Relaxed structures: TiPt2S2Se4

One point defect at a time was put into TiPt2S2Se4: S vacancy; Se-on-S antisite; Se vacancy (site 2 of 2). The perfect cell has 36 atoms. Its lattice was held, and the atoms relaxed.

TiPt2S2Se4 (P-3m1), relaxed in rVV10:
{"group": "P-3m1", "cell": {"a": 3.706, "c": 16.292}, "sites": [["Pt", "2c", 0, 0, 0.3344], ["S", "2d", "1/3", "2/3", 0.919], ["Se", "2d", "1/3", "2/3", 0.2495], ["Se", "2d", "1/3", "2/3", 0.5814], ["Ti", "1a", 0, 0, 0]]}

A neutral S vacancy in TiPt2S2Se4 (P-3m1), 36-atom cell, relaxed in r2SCAN+D3(BJ):
{"group": "P3m1", "cell": {"a": 7.257, "c": 16.489}, "sites": [["Pt", "1b", "1/3", "2/3", 0.331], ["Pt", "1b", "1/3", "2/3", 0.6641], ["Pt", "3d", 0.333, 0.1665, 0.6661], ["Pt", "3d", 0.3332, 0.1666, 0.3333], ["S", "1c", "2/3", "1/3", 0.9022], ["S", "3d", 0.1587, 0.3175, 0.9339], ["S", "3d", 0.5032, 0.0063, 0.0817], ["Se", "1a", 0, 0, 0.4149], ["Se", "1a", 0, 0, 0.7487], ["Se", "1c", "2/3", "1/3", 0.2513], ["Se", "1c", "2/3", "1/3", 0.5845], ["Se", "3d", 0.0022, 0.5011, 0.414], ["Se", "3d", 0.0034, 0.5017, 0.7476], ["Se", "3d", 0.1647, 0.3293, 0.2501], ["Se", "3d", 0.1657, 0.3314, 0.584], ["Ti", "1b", "1/3", "2/3", 0.0043], ["Ti", "3d", 0.3821, 0.191, 0.9953]]}

A neutral S vacancy in TiPt2S2Se4 (P-3m1), 36-atom cell, relaxed in rVV10:
{"group": "P3m1", "cell": {"a": 7.411, "c": 16.292}, "sites": [["Pt", "1b", "1/3", "2/3", 0.3316], ["Pt", "1b", "1/3", "2/3", 0.6626], ["Pt", "3d", 0.3329, 0.1664, 0.6647], ["Pt", "3d", 0.3332, 0.1666, 0.3343], ["S", "1c", "2/3", "1/3", 0.9018], ["S", "3d", 0.1582, 0.3164, 0.9343], ["S", "3d", 0.5035, 0.0071, 0.0832], ["Se", "1a", 0, 0, 0.4185], ["Se", "1a", 0, 0, 0.7504], ["Se", "1c", "2/3", "1/3", 0.2496], ["Se", "1c", "2/3", "1/3", 0.5805], ["Se", "3d", 0.0023, 0.5011, 0.4174], ["Se", "3d", 0.0036, 0.5018, 0.749], ["Se", "3d", 0.1641, 0.3282, 0.2481], ["Se", "3d", 0.1658, 0.3315, 0.5801], ["Ti", "1b", "1/3", "2/3", 0.0034], ["Ti", "3d", 0.3827, 0.1913, 0.9958]]}

A neutral Se-on-S antisite in TiPt2S2Se4 (P-3m1), 36-atom cell, relaxed in r2SCAN+D3(BJ):
{"group": "P3m1", "cell": {"a": 7.257, "c": 16.489}, "sites": [["Pt", "1b", "1/3", "2/3", 0.3358], ["Pt", "1b", "1/3", "2/3", 0.6655], ["Pt", "3d", 0.3333, 0.1667, 0.6655], ["Pt", "3d", 0.3335, 0.1667, 0.3347], ["S", "1c", "2/3", "1/3", 0.9173], ["S", "3d", 0, 0.5, 0.0787], ["S", "3d", 0.1659, 0.3318, 0.9198], ["Se", "1a", 0, 0, 0.0885], ["Se", "1a", 0, 0, 0.4162], ["Se", "1a", 0, 0, 0.7478], ["Se", "1c", "2/3", "1/3", 0.2524], ["Se", "1c", "2/3", "1/3", 0.5841], ["Se", "3d", 0, 0.5, 0.7476], ["Se", "3d", 0.1667, 0.3333, 0.584], ["Se", "3d", 0.1675, 0.335, 0.2529], ["Se", "3d", 0.5006, 0.0011, 0.4166], ["Ti", "1b", "1/3", "2/3", 0.9929], ["Ti", "3d", 0.3431, 0.1716, 0]]}

A neutral Se-on-S antisite in TiPt2S2Se4 (P-3m1), 36-atom cell, relaxed in rVV10:
{"group": "P3m1", "cell": {"a": 7.411, "c": 16.292}, "sites": [["Pt", "1b", "1/3", "2/3", 0.3363], ["Pt", "1b", "1/3", "2/3", 0.6648], ["Pt", "3d", 0.3334, 0.1667, 0.6649], ["Pt", "3d", 0.3335, 0.1668, 0.3352], ["S", "1c", "2/3", "1/3", 0.9153], ["S", "3d", 0.1664, 0.3327, 0.9191], ["S", "3d", 0.5007, 0.0013, 0.0803], ["Se", "1a", 0, 0, 0.0896], ["Se", "1a", 0, 0, 0.4193], ["Se", "1a", 0, 0, 0.7501], ["Se", "1c", "2/3", "1/3", 0.2502], ["Se", "1c", "2/3", "1/3", 0.5809], ["Se", "3d", 0, 0.5, 0.7497], ["Se", "3d", 0.1666, 0.3333, 0.5808], ["Se", "3d", 0.1675, 0.335, 0.2507], ["Se", "3d", 0.5005, 0.001, 0.4196], ["Ti", "1b", "1/3", "2/3", 0.9892], ["Ti", "3d", 0.3483, 0.1741, 0.0012]]}

A neutral Se vacancy (site 2 of 2) in TiPt2S2Se4 (P-3m1), 36-atom cell, relaxed in r2SCAN+D3(BJ):
{"group": "P3m1", "cell": {"a": 7.257, "c": 16.489}, "sites": [["Pt", "1a", 0, 0, 0.3373], ["Pt", "1a", 0, 0, 0.667], ["Pt", "3d", 0.0001, 0.5, 0.3357], ["Pt", "3d", 0.0009, 0.5005, 0.6686], ["S", "1b", "1/3", "2/3", 0.9186], ["S", "1c", "2/3", "1/3", 0.0781], ["S", "3d", 0.1656, 0.3312, 0.0768], ["S", "3d", 0.336, 0.168, 0.9167], ["Se", "1b", "1/3", "2/3", 0.2534], ["Se", "1c", "2/3", "1/3", 0.417], ["Se", "1c", "2/3", "1/3", 0.7467], ["Se", "3d", 0.168, 0.3359, 0.4184], ["Se", "3d", 0.1682, 0.3365, 0.7476], ["Se", "3d", 0.3313, 0.1657, 0.2541], ["Se", "3d", 0.3336, 0.1668, 0.5852], ["Ti", "1a", 0, 0, 0.997], ["Ti", "3d", 0.5001, 0.0001, 0.9981]]}

A neutral Se vacancy (site 2 of 2) in TiPt2S2Se4 (P-3m1), 36-atom cell, relaxed in rVV10:
{"group": "P3m1", "cell": {"a": 7.411, "c": 16.292}, "sites": [["Pt", "1c", "2/3", "1/3", 0.3371], ["Pt", "1c", "2/3", "1/3", 0.6662], ["Pt", "3d", 0.1659, 0.3319, 0.6681], ["Pt", "3d", 0.1667, 0.3333, 0.3356], ["S", "1a", 0, 0, 0.9186], ["S", "1b", "1/3", "2/3", 0.0803], ["S", "3d", 0.0044, 0.5022, 0.9155], ["S", "3d", 0.3366, 0.1683, 0.078], ["Se", "1a", 0, 0, 0.2507], ["Se", "1b", "1/3", "2/3", 0.4194], ["Se", "1b", "1/3", "2/3", 0.7494], ["Se", "3d", 0.0007, 0.5003, 0.582], ["Se", "3d", 0.3301, 0.165, 0.7495], ["Se", "3d", 0.331, 0.1655, 0.4211], ["Se", "3d", 0.5009, 0.0019, 0.2514], ["Ti", "1c", "2/3", "1/3", 0.0018], ["Ti", "3d", 0.1689, 0.3377, 0.997]]}
